Relaxed structures: MgCd5Te6

In MgCd5Te6, every Te atom was replaced by S or Se. Each began in the structure of MgCd5Te6, and the atoms and the lattice relaxed within its symmetry.

MgCd5Te6 (C222), relaxed in HSE06 (VASP):
{"group": "C222", "cell": {"a": 6.542, "b": 19.635, "c": 6.547}, "sites": [["Cd", "2c", 0, 0.5, 0.5], ["Cd", "4g", 0, 0.3337, 0], ["Cd", "4h", 0, 0.166, 0.5], ["Mg", "2a", 0, 0, 0], ["Te", "4k", 0.25, 0.25, 0.7494], ["Te", "8l", 0.2471, 0.0821, 0.2468]]}

MgCd5Te6 (C222), relaxed in PBEsol (VASP):
{"group": "C222", "cell": {"a": 6.486, "b": 19.444, "c": 6.484}, "sites": [["Cd", "2c", 0, 0.5, 0.5], ["Cd", "4g", 0, 0.3335, 0], ["Cd", "4h", 0, 0.1663, 0.5], ["Mg", "2a", 0, 0, 0], ["Te", "4k", 0.25, 0.25, 0.7498], ["Te", "8l", 0.2484, 0.0826, 0.2482]]}

MgCd5S6 (C222), relaxed in HSE06 (VASP):
{"group": "C222", "cell": {"a": 5.852, "b": 17.556, "c": 5.849}, "sites": [["Cd", "2c", 0, 0.5, 0.5], ["Cd", "4g", 0, 0.3344, 0], ["Cd", "4h", 0, 0.1648, 0.5], ["Mg", "2a", 0, 0, 0], ["S", "4k", 0.25, 0.25, 0.7485], ["S", "8l", 0.2432, 0.0804, 0.2425]]}

MgCd5Se6 (C222), relaxed in HSE06 (VASP):
{"group": "C222", "cell": {"a": 6.11, "b": 18.349, "c": 6.11}, "sites": [["Cd", "2c", 0, 0.5, 0.5], ["Cd", "4g", 0, 0.3341, 0], ["Cd", "4h", 0, 0.1652, 0.5], ["Mg", "2a", 0, 0, 0], ["Se", "4k", 0.25, 0.25, 0.7487], ["Se", "8l", 0.2445, 0.0809, 0.2438]]}

MgCd5Se6 (C222), relaxed in PBEsol (VASP):
{"group": "C222", "cell": {"a": 6.065, "b": 18.184, "c": 6.065}, "sites": [["Cd", "2c", 0, 0.5, 0.5], ["Cd", "4g", 0, 0.3339, 0], ["Cd", "4h", 0, 0.1655, 0.5], ["Mg", "2a", 0, 0, 0], ["Se", "4k", 0.25, 0.25, 0.749], ["Se", "8l", 0.2457, 0.0814, 0.245]]}
